Relaxed structures: Eu2ZnSe3

In Eu2ZnSe3, every Eu atom was replaced by Cd or Sn. Each began in the structure of Eu2ZnSe3, and the atoms and the lattice relaxed within its symmetry.

Eu2ZnSe3 (I4/mmm), spin-polarized, unstable to distortion according to a learned potential, relaxed in PBE (VASP):
{"group": "I4/mmm", "cell": {"a": 4.171, "c": 18.426}, "sites": [["Eu", "4e", 0, 0, 0.1623], ["Se", "2a", 0, 0, 0], ["Se", "4e", 0, 0, 0.3303], ["Zn", "2b", 0, 0, 0.5]]}

Cd2ZnSe3 (I4/mmm), unstable to distortion according to a learned potential, relaxed in PBE (VASP):
{"group": "I4/mmm", "cell": {"a": 3.999, "c": 16.818}, "sites": [["Cd", "4e", 0, 0, 0.1661], ["Se", "2a", 0, 0, 0], ["Se", "4e", 0, 0, 0.3401], ["Zn", "2b", 0, 0, 0.5]]}

Sn2ZnSe3 (I4/mmm), unstable to distortion according to a learned potential, relaxed in PBE (VASP):
{"group": "I4/mmm", "cell": {"a": 4.229, "c": 17.367}, "sites": [["Se", "2a", 0, 0, 0], ["Se", "4e", 0, 0, 0.3543], ["Sn", "4e", 0, 0, 0.1591], ["Zn", "2b", 0, 0, 0.5]]}

Cd2ZnSe3 (I4/mmm), held on the lattice of Eu2ZnSe3, relaxed in PBE (VASP):
{"group": "I4/mmm", "cell": {"a": 4.171, "c": 18.426}, "sites": [["Cd", "4e", 0, 0, 0.1471], ["Se", "2a", 0, 0, 0], ["Se", "4e", 0, 0, 0.3555], ["Zn", "2b", 0, 0, 0.5]]}
